Relaxed structures: MgZnO2

The amount of Fe in MgZnO2 was varied, by putting it in place of one Zn atom (site 2 of 3) in cells of 36 and 24 atoms. In each cell the atoms and the lattice relaxed.

Fe substituting for Zn (site 2 of 3) in MgZnO2 (P3m1), 11.1% Fe, spin-polarized, relaxed in PBEsol (Quantum ESPRESSO):
{"group": "P31m", "cell": {"a": 5.596, "c": 15.788}, "sites": [["Fe", "1a", 0, 0, 0.3348], ["Mg", "1a", 0, 0, 0.8325], ["Mg", "2b", "1/3", "2/3", 0.8325], ["Mg", "3c", 0, 0.3335, 0.6653], ["Mg", "3c", 0, 0.6665, 0.9995], ["O", "1a", 0, 0, 0.4572], ["O", "1a", 0, 0, 0.958], ["O", "2b", "1/3", "2/3", 0.4588], ["O", "2b", "1/3", "2/3", 0.9579], ["O", "3c", 0, 0.3274, 0.2929], ["O", "3c", 0, 0.3334, 0.7906], ["O", "3c", 0, 0.6661, 0.1251], ["O", "3c", 0, 0.6671, 0.6257], ["Zn", "2b", "1/3", "2/3", 0.3342], ["Zn", "3c", 0, 0.3331, 0.1665], ["Zn", "3c", 0, 0.6649, 0.5013]]}

Fe substituting for Zn (site 2 of 3) in MgZnO2 (P3m1), 16.7% Fe, relaxed in PBEsol (Quantum ESPRESSO) (doubtful):
24
Lattice="1.6045 -2.7792 0 1.6045 2.7792 0 0 0 31.4617" pbc="T T T"
Mg 0 0 0.061
O 0 0 2.053
Zn 1.605 -0.926 2.721
O 1.605 -0.926 4.765
Fe 1.605 0.926 5.184
O 1.605 0.926 7.122
Zn 0 0 7.785
O 0 0 9.745
Mg 1.605 -0.926 10.389
O 1.605 -0.926 12.359
Mg 1.605 0.926 13.042
O 1.605 0.926 15.013
Mg 0 0 15.693
O 0 0 17.661
Zn 1.605 -0.926 18.354
O 1.605 -0.926 20.322
Zn 1.605 0.926 20.99
O 1.605 0.926 22.965
Zn 0 0 23.635
O 0 0 25.612
Mg 1.605 -0.926 26.233
O 1.605 -0.926 28.222
Mg 1.605 0.926 28.88
O 1.605 0.926 30.869
